Trigonal Sn2Ge2Pb3 from first principles

Sn2Ge2Pb3 was derived from Sn2Ge2Si3 (R3m; itself made from Ge by substitution) by replacing Si by Pb.

How was it computed?
Structure relaxed by r2SCAN in the program VASP. Also run on that structure: mTASK (VASP). Relaxed separately: PBEsol (VASP) and the machine-learned potential PET-OMAD-S.

Computing times, on virtual CPUs of a shared Intel Xeon server
Method | k-points | One run
r2SCAN (VASP) | 8×8×8 | 11 min on 16 CPUs
PBEsol (VASP) | 8×8×8 | 5.5 min on 16 CPUs
MS2 (VASP) | 8×8×8 | 32 min on 4 CPUs
mTASK (VASP) | 8×8×8 | 51 min on 16 CPUs
PET-OMAD-S | n/a | under 1 s on 1 CPU
One run is the wall time to compute the 14-atom cell from scratch, at fixed geometry with those k-points, plus any analysis of its bands, orbitals and charges, which differs between methods.

A machine-learned potential finds that this structure, once disturbed, distorts and gains at least 32 meV per atom. mTASK is a more strongly nonlocal form of the meta-GGA TASK, made for the gaps of low-dimensional materials. The density of states is a broadened average over interpolated bands, and can be 20% or more from the value at the Fermi level itself.

Where are the atoms?
The crystal is trigonal (R3m). Its primitive cell in POSCAR format:
Sn2Ge2Pb3
1.0
2.2797 -3.9485 0
2.2797 3.9485 0
-2.2797 1.3162 26.6363
Pb Ge Sn
6 4 4
Direct
0.0003 0.0001 0.0004
0.7852 0.8926 0.6778
0.29 0.145 0.4349
0.9235 0.4618 0.3853
0.8482 0.4241 0.2723
0.0754 0.0377 0.1131
0.5714 0.2857 0.8572
0.7164 0.8582 0.5746
0.4925 0.7463 0.2388
0.431 0.7155 0.1465
0.6379 0.319 0.9569
0.2181 0.609 0.8271
0.1468 0.5734 0.7202
0.3633 0.1816 0.5449

What does the calculation predict?
Property | r2SCAN | PBEsol | PET-OMAD-S | mTASK
Formation energy (eV/atom) | 0.164 | 0.213 | 0.193 | n/a
Volume per atom (Å³) | 34.25 | 33.77 | 33.82 | n/a
Bulk modulus (GPa) | n/a | n/a | 38 | n/a
Density of states within 0.4 eV of E_F (states/eV per atom) | 0.20 | 0.23 | n/a | 0.16

It has no band gap in r2SCAN, and the states at the Fermi level are mainly Pb p and Sn p.

What is known of its stability?
At 0 K, PET-OMAD-S finds a vibration that is very soft or unstable. In r2SCAN it is unstable against its elements.